Relaxed structures: W2CoNi4Cu

In W2CoNi4Cu, a fraction x of the W atoms was replaced by Mo. Every composition used one cell of 16 atoms with 4 of these sites, and the atoms and the lattice relaxed.

W2CoNi4Cu (P4/mmm), relaxed in PBEsol (VASP):
{"group": "P4/mmm", "cell": {"a": 3.6, "c": 7.232}, "sites": [["Co", "1c", 0.5, 0.5, 0], ["Cu", "1d", 0.5, 0.5, 0.5], ["Ni", "4i", 0, 0.5, 0.2482], ["W", "1a", 0, 0, 0], ["W", "1b", 0, 0, 0.5]]}

Mo2CoNi4Cu (P4/mmm), spin-polarized, relaxed in PBEsol (VASP):
{"group": "P4/mmm", "cell": {"a": 3.602, "c": 7.201}, "sites": [["Co", "1c", 0.5, 0.5, 0], ["Cu", "1d", 0.5, 0.5, 0.5], ["Mo", "1a", 0, 0, 0], ["Mo", "1b", 0, 0, 0.5], ["Ni", "4i", 0, 0.5, 0.2485]]}
